Relaxed structures: Zr3NiAuCuAl3

In Zr3NiAuCuAl3, every Au atom was replaced by Pd or Ag. Each began in the structure of Zr3NiAuCuAl3, and the atoms and the lattice relaxed within its symmetry.

Zr3NiAuCuAl3 (P-6), relaxed in PBEsol (our DFT code):
{"group": "P-6", "cell": {"a": 6.61, "c": 3.962}, "sites": [["Al", "3k", 0.0055, 0.2438, 0.5], ["Au", "1f", "2/3", "1/3", 0.5], ["Cu", "1d", "1/3", "2/3", 0.5], ["Ni", "1a", 0, 0, 0], ["Zr", "3j", 0.0115, 0.6015, 0]]}

Zr3NiAuCuAl3 (P-6), relaxed in vdW-DF2 (VASP):
{"group": "P-6", "cell": {"a": 6.787, "c": 4.09}, "sites": [["Al", "3k", 0.0058, 0.2421, 0.5], ["Au", "1f", "2/3", "1/3", 0.5], ["Cu", "1d", "1/3", "2/3", 0.5], ["Ni", "1a", 0, 0, 0], ["Zr", "3j", 0.0144, 0.6065, 0]]}

Zr3NiAuCuAl3 (P-6), relaxed in vdW-DF-C09 (SIESTA):
{"group": "P-6", "cell": {"a": 6.619, "c": 3.984}, "sites": [["Al", "3k", 0.0063, 0.2439, 0.5], ["Au", "1f", "2/3", "1/3", 0.5], ["Cu", "1d", "1/3", "2/3", 0.5], ["Ni", "1a", 0, 0, 0], ["Zr", "3j", 0.0118, 0.6009, 0]]}

Zr3NiPdCuAl3 (P-6), relaxed in vdW-DF2 (VASP):
{"group": "P-6", "cell": {"a": 6.799, "c": 3.995}, "sites": [["Al", "3k", 0.0021, 0.2415, 0.5], ["Cu", "1d", "1/3", "2/3", 0.5], ["Ni", "1a", 0, 0, 0], ["Pd", "1f", "2/3", "1/3", 0.5], ["Zr", "3j", 0.0079, 0.5999, 0]]}

Zr3NiPdCuAl3 (P-6), relaxed in vdW-DF-C09 (SIESTA):
{"group": "P-6", "cell": {"a": 6.638, "c": 3.884}, "sites": [["Al", "3k", 0.0037, 0.2434, 0.5], ["Cu", "1d", "1/3", "2/3", 0.5], ["Ni", "1a", 0, 0, 0], ["Pd", "1f", "2/3", "1/3", 0.5], ["Zr", "3j", 0.0058, 0.5952, 0]]}

Zr3NiAgCuAl3 (P-6), relaxed in PBEsol (our DFT code):
{"group": "P-6", "cell": {"a": 6.602, "c": 3.977}, "sites": [["Ag", "1f", "2/3", "1/3", 0.5], ["Al", "3k", 0.0055, 0.2431, 0.5], ["Cu", "1d", "1/3", "2/3", 0.5], ["Ni", "1a", 0, 0, 0], ["Zr", "3j", 0.0136, 0.6048, 0]]}

Zr3NiAgCuAl3 (P-6), relaxed in vdW-DF2 (VASP):
{"group": "P-6", "cell": {"a": 6.771, "c": 4.114}, "sites": [["Ag", "1f", "2/3", "1/3", 0.5], ["Al", "3k", 0.0059, 0.2411, 0.5], ["Cu", "1d", "1/3", "2/3", 0.5], ["Ni", "1a", 0, 0, 0], ["Zr", "3j", 0.0158, 0.6097, 0]]}

Zr3NiAgCuAl3 (P-6), relaxed in vdW-DF-C09 (SIESTA):
{"group": "P-6", "cell": {"a": 6.611, "c": 3.994}, "sites": [["Ag", "1f", "2/3", "1/3", 0.5], ["Al", "3k", 0.006, 0.2433, 0.5], ["Cu", "1d", "1/3", "2/3", 0.5], ["Ni", "1a", 0, 0, 0], ["Zr", "3j", 0.0135, 0.6038, 0]]}
